Relaxed structures: Co2MnGa

A uniaxial stress strained Co2MnGa along [110]. Positive strain is tensile. The atoms and the rest of the lattice relaxed, so that the only stress is the imposed one.

Co2MnGa (Fm-3m), +1.5% uniaxial strain along [110], spin-polarized, relaxed in PBEsol:
{"group": "Immm", "cell": {"a": 3.996, "b": 4.043, "c": 5.566}, "sites": [["Co", "4j", 0, 0.5, 0.2498], ["Ga", "2a", 0, 0, 0], ["Mn", "2c", 0, 0, 0.5]]}

Co2MnGa (Fm-3m), +3% uniaxial strain along [110], spin-polarized, relaxed in PBEsol:
{"group": "Immm", "cell": {"a": 4.004, "b": 4.103, "c": 5.512}, "sites": [["Co", "4j", 0, 0.5, 0.2496], ["Ga", "2a", 0, 0, 0], ["Mn", "2c", 0, 0, 0.5]]}

Co2MnGa (Fm-3m), +4.5% uniaxial strain along [110], spin-polarized, relaxed in PBEsol:
{"group": "Immm", "cell": {"a": 4.009, "b": 4.163, "c": 5.47}, "sites": [["Co", "4j", 0, 0.5, 0.2494], ["Ga", "2a", 0, 0, 0], ["Mn", "2c", 0, 0, 0.5]]}

Co2MnGa (Fm-3m), +4.5% uniaxial strain along [110], other dimensions held, spin-polarized, relaxed in PBEsol:
{"group": "Immm", "cell": {"a": 3.983, "b": 4.163, "c": 5.633}, "sites": [["Co", "4j", 0, 0.5, 0.2494], ["Ga", "2a", 0, 0, 0], ["Mn", "2c", 0, 0, 0.5]]}
